Crystal record: V2PdLi (P4/mmm)

This crystal was derived from V2PdCu (P4/mmm) by replacing Cu by Li.

r2SCAN: meta-GGA DFT (our DFT code), gave the structure
HSE06: hybrid DFT (our DFT code), relaxed for itself
PBEsol: plane-wave DFT (our DFT code), relaxed for itself
RPA@r2SCAN: random-phase approximation (VASP), at the r2SCAN geometry

Computing times, on virtual CPUs of a shared AMD EPYC server
Method | k-points | One run
r2SCAN (our DFT code) | 11×11×10 | 23 s on 1 CPU
r2SCAN (VASP) | 11×11×10 | not given
PBEsol (our DFT code) | 11×11×10 | 16 s on 1 CPU
r2SCAN+SOC (our DFT code) | 11×11×10 | 64 s on 1 CPU
MS1 (VASP) | 11×11×10 | not given
HSE06 (our DFT code) | 9×9×8 | 44 s on 2 CPUs
HSEsol (our DFT code) | 9×9×8 | 45 s on 2 CPUs
RPA@r2SCAN (VASP) | n/a | not given
PBEsol+DMFT (w2dynamics) | 18×18×14 | not given
One run is the wall time to compute the 4-atom cell from scratch, at fixed geometry with those k-points, plus any analysis of its bands, orbitals and charges, which differs between methods. The RPA's time for a cell covers about twenty starts of its program, on the primitive cell and several k-meshes, which count as one run. DMFT's k-points and times are for primitive cells, which can have fewer atoms, and one run covers its bands and all the iterations of its loop.

A machine-learned potential finds that this structure, once disturbed, distorts and gains at least 57 meV per atom. The RPA's numerical error is about 5 meV per atom in a crystal with a clear gap and 15 in one without, or at times three times that, so it doesn't resolve smaller differences. The Fermi velocity is from interpolated bands, which at times puts it 10 to 20% too low. HSE06 tends to make a metal's bands too wide and its moments too large, so a GGA is often nearer to measurement. The density of states is a broadened average over interpolated bands, and can be 20% or more from the value at the Fermi level itself.

Property | r2SCAN | HSE06 | PBEsol | RPA@r2SCAN
Formation energy (eV/atom) | 0.090 | 0.059 | 0.077 | 0.070
Volume per atom (Å³) | 13.15 | 13.01 | 12.86 | n/a
Density of states at E_F (states/eV per atom) | 0.89 | 0.59 | 1.01 | n/a
Highest phonon at Γ (cm⁻¹) | n/a | n/a | 502 | n/a
Mean Fermi velocity (10⁵ m/s) | 3.3 | 4.4 | 3.2 | n/a

It has no band gap in r2SCAN, and the states at the Fermi level are mainly V d. It has none in HSE06 or HSEsol either. With 15×15×13 k-points in place of 11×11×10, r2SCAN gives a mean Fermi velocity of 3.6 × 10⁵ m/s. Dynamical mean-field theory (PBEsol+DMFT in w2dynamics; U = 5.1 eV and J = 0.7 eV on Pd d; U = 4.9 eV and J = 0.64 eV on V d) describes the paramagnet at 600 K. Such results depend on U and J. The paramagnet is a Fermi liquid. It has a mass enhancement of 1.5 and no large unscreened d moment.

At 0 K, r2SCAN finds it unstable against strain. In r2SCAN it is unstable against its elements.

The crystal is tetragonal (P4/mmm). Its primitive cell in POSCAR format:
V2PdLi
1.0
0 2.437 -2.437
0 2.437 2.437
4.4276 0 0
V Li Pd
2 1 1
Direct
0 0.5 0.5
0.5 0 0.5
0.5 0.5 0
0 0 0